Relaxed structures: Cs2NaSmCl6

Hydrostatic pressure was applied to Cs2NaSmCl6. The atoms and the lattice relaxed at each pressure.

Cs2NaSmCl6 (Fm-3m), spin-polarized, relaxed in r2SCAN-L (VASP):
{"group": "Fm-3m", "cell": {"a": 10.747}, "sites": [["Cl", "24e", 0, 0, 0.2511], ["Cs", "8c", 0.25, 0.25, 0.25], ["Na", "4a", 0, 0, 0], ["Sm", "4b", 0, 0, 0.5]]}

Cs2NaSmCl6 (Fm-3m), at 2 GPa, spin-polarized, relaxed in PBEsol (VASP):
{"group": "Fm-3m", "cell": {"a": 10.466}, "sites": [["Cl", "24e", 0, 0, 0.2495], ["Cs", "8c", 0.25, 0.25, 0.25], ["Na", "4a", 0, 0, 0], ["Sm", "4b", 0, 0, 0.5]]}

Cs2NaSmCl6 (Fm-3m), at 2 GPa, spin-polarized, relaxed in r2SCAN (VASP):
{"group": "Fm-3m", "cell": {"a": 10.557}, "sites": [["Cl", "24e", 0, 0, 0.249], ["Cs", "8c", 0.25, 0.25, 0.25], ["Na", "4a", 0, 0, 0], ["Sm", "4b", 0, 0, 0.5]]}

Cs2NaSmCl6 (Fm-3m), at 4 GPa, spin-polarized, relaxed in PBEsol (VASP):
{"group": "Fm-3m", "cell": {"a": 10.272}, "sites": [["Cl", "24e", 0, 0, 0.2476], ["Cs", "8c", 0.25, 0.25, 0.25], ["Na", "4a", 0, 0, 0], ["Sm", "4b", 0, 0, 0.5]]}

Cs2NaSmCl6 (Fm-3m), at 4 GPa, spin-polarized, relaxed in r2SCAN (VASP):
{"group": "Fm-3m", "cell": {"a": 10.367}, "sites": [["Cl", "24e", 0, 0, 0.2472], ["Cs", "8c", 0.25, 0.25, 0.25], ["Na", "4a", 0, 0, 0], ["Sm", "4b", 0, 0, 0.5]]}

Cs2NaSmCl6 (Fm-3m), at 4 GPa, spin-polarized, relaxed in r2SCAN-L (VASP):
{"group": "Fm-3m", "cell": {"a": 10.306}, "sites": [["Cl", "24e", 0, 0, 0.2466], ["Cs", "8c", 0.25, 0.25, 0.25], ["Na", "4a", 0, 0, 0], ["Sm", "4b", 0, 0, 0.5]]}

Cs2NaSmCl6 (Fm-3m), at 6 GPa, spin-polarized, relaxed in PBEsol (VASP):
{"group": "Fm-3m", "cell": {"a": 10.121}, "sites": [["Cl", "24e", 0, 0, 0.2462], ["Cs", "8c", 0.25, 0.25, 0.25], ["Na", "4a", 0, 0, 0], ["Sm", "4b", 0, 0, 0.5]]}

Cs2NaSmCl6 (Fm-3m), at 6 GPa, spin-polarized, relaxed in r2SCAN (VASP):
{"group": "Fm-3m", "cell": {"a": 10.218}, "sites": [["Cl", "24e", 0, 0, 0.2459], ["Cs", "8c", 0.25, 0.25, 0.25], ["Na", "4a", 0, 0, 0], ["Sm", "4b", 0, 0, 0.5]]}

Cs2NaSmCl6 (Fm-3m), at 8 GPa, spin-polarized, relaxed in PBEsol (VASP):
{"group": "Fm-3m", "cell": {"a": 9.997}, "sites": [["Cl", "24e", 0, 0, 0.2452], ["Cs", "8c", 0.25, 0.25, 0.25], ["Na", "4a", 0, 0, 0], ["Sm", "4b", 0, 0, 0.5]]}

Cs2NaSmCl6 (Fm-3m), at 8 GPa, spin-polarized, relaxed in r2SCAN (VASP):
{"group": "Fm-3m", "cell": {"a": 10.095}, "sites": [["Cl", "24e", 0, 0, 0.2449], ["Cs", "8c", 0.25, 0.25, 0.25], ["Na", "4a", 0, 0, 0], ["Sm", "4b", 0, 0, 0.5]]}
